Relaxed structures: In3PAsSb

Films of In3PAsSb with (010) faces were cut to different thicknesses. Each has the bulk's composition, and bare surfaces. Indices refer to the conventional cell of the ordered crystal (Cm). The in-plane lattice was held at the bulk's, and all atoms relaxed.

The (010) surface of In3PAsSb (Cm), 4.4 Å film, relaxed in PBEsol (VASP):
12
Lattice="13.0748 -0.0004 0 -0.002 6.1575 0 0 0 15.1781" pbc="T T F"
Sb 4.336 1.783 5.964
As 8.771 1.767 6.259
P 13.042 1.77 6.44
In 6.604 2.9 7.196
In 2.083 2.867 7.259
In 10.922 2.766 7.395
In 4.384 5.845 7.783
In 8.619 5.946 7.919
In 0.066 5.979 7.982
P 6.503 4.849 8.739
As 2.232 4.846 8.919
Sb 10.872 4.861 9.214

The (010) surface of In3PAsSb (Cm), 6.5 Å film, relaxed in PBEsol (VASP):
18
Lattice="13.0748 -0.0004 0 -0.002 6.1575 0 0 0 17.3562" pbc="T T F"
Sb 4.37 1.495 6.119
As 8.681 1.502 6.267
P 0.019 1.515 6.356
In 10.931 2.694 6.877
In 2.059 2.884 6.912
In 6.619 2.972 6.934
In 4.416 0.183 8.678
In 8.568 0.322 8.678
In 0.093 0.376 8.678
P 6.548 4.848 8.678
As 2.173 4.854 8.678
Sb 10.889 4.853 8.678
In 2.059 2.884 10.444
In 6.619 2.972 10.422
In 10.931 2.694 10.479
P 0.019 1.515 11
As 8.681 1.502 11.089
Sb 4.37 1.495 11.237

The (010) surface of In3PAsSb (Cm), 8.7 Å film, relaxed in PBEsol (VASP):
24
Lattice="13.0748 -0.0004 0 -0.002 6.1575 0 0 0 19.5343" pbc="T T F"
Sb 4.364 1.543 6.038
As 8.699 1.509 6.25
P 0.009 1.505 6.377
In 10.931 2.651 7.013
In 2.055 2.809 7.047
In 6.623 2.876 7.072
In 4.406 0.012 8.43
In 8.586 0.195 8.547
In 0.084 0.278 8.609
P 6.553 4.781 8.738
As 2.157 4.781 8.759
Sb 10.898 4.768 8.801
Sb 4.361 1.689 10.733
P 0.017 1.703 10.797
As 8.695 1.702 10.775
In 6.621 3.356 10.925
In 2.047 3.273 10.987
In 10.942 3.091 11.104
In 4.393 5.73 12.521
In 8.591 5.888 12.487
In 0.085 5.955 12.462
P 6.545 4.584 13.157
As 2.16 4.588 13.284
Sb 10.9 4.621 13.496
